Crystal record: LaY5Al2O12 (Cm)

LaY5Al2O12 was modelled from La3AlO6 (Cmc21) by replacing 83.3% of the La by Y in an ordered pattern.

VASP relaxed the cell in r2SCAN, with PBE PAW potentials (O, Al, Y_sv, La), a 520 eV cutoff, Gaussian smearing of 0.02 eV. That geometry also served for the hybrid HSE06@PBE (GPAW). A copy was also relaxed with PBEsol (VASP).

Computing times, on virtual CPUs of a shared server
Method | k-points | One run
r2SCAN (VASP) | 3×3×4 | not given
PBEsol (VASP) | 3×3×4 | not given
mBJ (VASP) | 3×3×4 | not given
HSE06@PBE (GPAW) | 2×2×2 | 3.6 min on 6 CPUs
One run is the wall time to compute the 20-atom cell from scratch, at fixed geometry with those k-points, plus any analysis of its bands, orbitals and charges, which differs between methods.

data_LaY5Al2O12
_symmetry_space_group_name_H-M 'Cm'
_symmetry_Int_Tables_number 8
_cell_length_a 11.245
_cell_length_b 8.844
_cell_length_c 5.407
_cell_angle_alpha 90
_cell_angle_beta 90.38
_cell_angle_gamma 90
loop_
_atom_site_label
_atom_site_fract_x
_atom_site_fract_y
_atom_site_fract_z
O1 0.4834 0.164 0.197
O2 0.0072 0.336 0.7088
O3 0.2591 0.1545 0.6646
O4 0.2426 0.3441 0.1542
O5 0.9567 0 0.1379
O6 0.7981 0 0.6802
O7 0.2119 0 0.1793
O8 0.0478 0 0.6359
Al1 0.8115 0 0.0047
Al2 0.1928 0 0.5054
Y1 0.3939 0.3065 0.4681
Y2 0.1047 0.1911 0.9686
La1 0.6072 0 0.4324
Y3 0.3923 0 0.9294

Band gap (eV): r2SCAN gives 5.00, HSE06@PBE gives 6.09, PBEsol gives 4.31
Formation energy (eV/atom): r2SCAN gives −3.776, PBEsol gives −3.532
Volume per atom (Å³): r2SCAN gives 13.44, PBEsol gives 13.21
Harmonic-mean electron mass (m_e): r2SCAN gives 0.573, PBEsol gives 0.497

In r2SCAN the gap is indirect; the valence edge is mainly O p.

At 0 K, the machine-learned potential SevenNet-0 finds no imaginary vibration in a supercell of 40 atoms. Its r2SCAN energy of mixing from La3AlO6 and Y3AlO6 in the Cmc21 structure is +11 meV/atom.